Tetragonal BiSc2InN4 from first principles

BiSc2InN4 was modelled from YSc2InN4 (P4/mmm; itself made from ScN by substitution) by replacing Y by Bi.

The geometry is from PBEsol (VASP, 520 eV cutoff) under symmetry constraints. Values from the machine-learned potential SevenNet-0 follow a separate relaxation.

Computing times, on virtual CPUs of a shared server
Method | k-points | One run
PBEsol (VASP) | 8×8×8 | 3.7 min on 1 CPU
r2SCAN (VASP) | 8×8×8 | 5.7 min on 2 CPUs
SevenNet-0 | n/a | under 1 s on 1 CPU
One run is the wall time to compute the 8-atom cell from scratch, at fixed geometry with those k-points, plus any analysis of its bands, orbitals and charges, which differs between methods.

The density of states is a broadened average over interpolated bands, and can be 20% or more from the value at the Fermi level itself.

The crystal is tetragonal (P4/mmm). Its primitive cell in JSON:
{"lattice_angstrom": [[4.6836, 0.0, 0.0], [0.0, 4.6836, 0.0], [0.0, 0.0, 4.7308]], "species": ["N", "N", "N", "N", "Sc", "Sc", "Bi", "In"], "fractional": [[0.5, 0.0, 0.5], [0.0, 0.5, 0.5], [0.0, 0.0, 0.0], [0.5, 0.5, 0.0], [0.0, 0.5, 0.0], [0.5, 0.0, 0.0], [0.0, 0.0, 0.5], [0.5, 0.5, 0.5]]}

Formation energy (eV/atom): PBEsol gives −0.667, SevenNet-0 gives −0.583
Volume per atom (Å³): PBEsol gives 12.97, SevenNet-0 gives 13.27
Bulk modulus (GPa): PBEsol gives 169, SevenNet-0 gives 176
Density of states at E_F (states/eV per atom): PBEsol gives 0.13
Shear modulus (GPa): PBEsol gives 99, SevenNet-0 gives 81

It has no band gap in PBEsol, and the states at the Fermi level are mainly Sc d and N p.

At 0 K, SevenNet-0 finds a vibration that is very soft or unstable.